Monoclinic CaNb2O6 from first principles

CaNb2O6 was built from CaV2O6 (C2/m) by replacing V by Nb.

How was it computed?
VASP relaxed the cell in r2SCAN, with PBE PAW potentials (O, Ca_sv, Nb_sv), a 520 eV cutoff, Gaussian smearing of 0.02 eV. A copy was also relaxed with the hybrid HSE06 (VASP) and PBEsol (VASP).

Computing times, on virtual CPUs of a shared Intel Xeon server
Method | k-points | One run
r2SCAN (VASP) | 7×7×4 | not given
r2SCAN (GPAW) | 7×7×4 | 6.1 min on 8 CPUs
PBEsol (VASP) | 7×7×4 | not given
HLE17 (VASP) | 7×7×4 | not given
HSE06 (VASP) | 4×4×2 | not given
One run is the wall time to compute the 9-atom cell from scratch, at fixed geometry with those k-points, plus any analysis of its bands, orbitals and charges, which differs between methods. Semilocal runs correct the energies, forces and stresses of HSE06 (VASP) for a coarse k-mesh, and a single run's time leaves them out.

The cell's proportions changed by 29% as it relaxed. The HSE06 k-mesh is coarse, which can put its gap about 0.05 eV off.

Where are the atoms?
The crystal is monoclinic, C2/m (No. 12), with a = 9.997 Å, b = 3.816 Å, c = 7.240 Å, β = 115.9°. Its sites are O 4i (0.018, 0, 0.688), 4i (0.299, 0, 0.432), 4i (0.663, 0, 0.120); Ca 2a (0, 0, 0); Nb 4i (0.180, 0, 0.630).

What is known of its stability?
At 0 K, the machine-learned potential PET-MAD-S 1.6+D3(BJ) finds no imaginary vibration in a supercell of 72 atoms.

What does the calculation predict?
Property | Method and value
Band gap (eV) | r2SCAN gives 4.16, HSE06 gives 5.36, PBEsol gives 3.65
Formation energy (eV/atom) | r2SCAN gives −3.165, HSE06 gives −3.029, PBEsol gives −2.967
Volume per atom (Å³) | r2SCAN gives 13.81, HSE06 gives 13.78, PBEsol gives 13.64
Harmonic-mean electron mass (m_e) | r2SCAN gives 1.216, PBEsol gives 1.171

In r2SCAN the gap is direct; the valence edge is mainly O p; the conduction edge is mainly Nb d. TASK in the program GPAW has no result, as it didn't converge within the allowed steps. mBJ in the program VASP has no result, as it failed a test of convergence.

What has been measured?
A sample of this composition has been made, with a cell that fits Pbcn (Feng et al., 2021).